Crystal record: PbZnSSe (Pm)

PbZnSSe was built from PbSnSSe (Pm; itself made from PbSe by substitution) by replacing Sn by Zn.

How was it computed?
VASP relaxed the cell in rev-vdW-DF2, with PBE PAW potentials (S, Zn, Se, Pb_d), a 500 eV cutoff, Gaussian smearing of 0.02 eV. That geometry also served for the hybrid HSE06@PBE (GPAW), GLLB-SC (GPAW) and PBEsol (GPAW).

Computing times, on virtual CPUs of a shared server
Method | k-points | One run
rev-vdW-DF2 (VASP) | 5×6×2 | not given
PBEsol (GPAW) | 5×6×2 | 3.1 min on 2 CPUs
GLLB-SC (GPAW) | 5×6×2 | 89 s on 2 CPUs
HSE06@PBE (GPAW) | 3×3×1 | 50 s on 2 CPUs
One run is the wall time to compute the 8-atom cell from scratch, at fixed geometry with those k-points, plus any analysis of its bands, orbitals and charges, which differs between methods.

An atom moved by 1.6 Å as the cell relaxed, so its bonds may not be those that it was built with. Spin-orbit coupling is left out of the properties listed below, though the crystal holds Pb. The formation energy's elemental references include the S8 molecule.

What does the calculation predict?
Band gap (eV): rev-vdW-DF2 gives 0.17, HSE06@PBE gives 0.46, GLLB-SC gives 0.75, PBEsol gives 0.06
Formation energy (eV/atom): rev-vdW-DF2 gives −0.527
Volume per atom (Å³): rev-vdW-DF2 gives 27.23
Harmonic-mean electron mass (m_e): GLLB-SC gives 0.180
Harmonic-mean hole mass (m_e): GLLB-SC gives 0.23

Where are the atoms?
The crystal is monoclinic (Pm). Its primitive cell in POSCAR format:
PbZnSSe
1.0
4.4004 0 -0.0131
0 4.0629 0
-0.112 0 12.1833
S Se Zn Pb
2 2 2 2
Direct
0.1916 0 0.8489
0.8498 0.5 0.6072
0.3069 0 0.3605
0.6901 0.5 0.1036
0.455 0 0.1694
0.042 0 0.6682
0.6443 0.5 0.8642
0.8203 0.5 0.3779